Crystal record: GdScO2 (R-3m)

The starting structure is a calculated one from the Alexandria database (agm002177102).

PBEsol: plane-wave DFT (our DFT code), gave the structure
optB86b-vdW+U: plane-wave DFT (VASP; U = 6 eV on Gd f), relaxed for itself
MACE-MPA-0: machine-learned potential, relaxed for itself

Computing times, on virtual CPUs of a shared AMD EPYC server
Method | k-points | One run
PBEsol (our DFT code) | 10×10×10 | 42 s on 1 CPU
optB86b-vdW+U (VASP) | 10×10×10 | not given
SCAN+rVV10 (VASP) | 10×10×10 | not given
r2SCAN (our DFT code) | 10×10×10 | 39 s on 1 CPU
r2SCAN50 (VASP) | 5×5×5 | not given
HSE06 (VASP) | 5×5×5 | not given
MACE-MPA-0 | n/a | under 1 s on 1 CPU
One run is the wall time to compute the 4-atom cell from scratch, at fixed geometry with those k-points, plus any analysis of its bands, orbitals and charges, which differs between methods.

PBEsol: Without U the 4f levels lie too near the Fermi level. optB86b-vdW+U: An open 4f shell can settle in one of several states. Bulk GdScO2 was computed with parallel spins. At its relaxed geometry under PBEsol, the lower of two antiparallel starts ends within 15 meV per magnetic atom, so the true order is left open.

{"space_group": "R-3m (No. 166, hexagonal axes)", "abc_angstrom": [3.599, 3.599, 18.149], "angles": [90, 90, 120], "sites": [["O", "6c", 0, 0, 0.3904], ["Sc", "3b", 0, 0, 0.5], ["Gd", "3a", 0, 0, 0]]}

Formation energy (eV/atom): PBEsol gives −2.937, MACE-MPA-0 gives −2.952
Spin moment per atom (μB): PBEsol gives 1.75, optB86b-vdW+U gives 1.75
Volume per atom (Å³): PBEsol gives 16.97, optB86b-vdW+U gives 17.36, MACE-MPA-0 gives 17.85
Bulk modulus (GPa): PBEsol gives 119, MACE-MPA-0 gives 92
Shear modulus (GPa): PBEsol gives 52, MACE-MPA-0 gives 44
Debye temperature from elasticity (K): PBEsol gives 391, MACE-MPA-0 gives 362

It has no band gap in PBEsol.

At 0 K, PBEsol finds no imaginary vibration at the zone centre, though MACE-MPA-0 finds it unstable, with imaginary vibration in a supercell of 32 atoms (down to 106i cm⁻¹).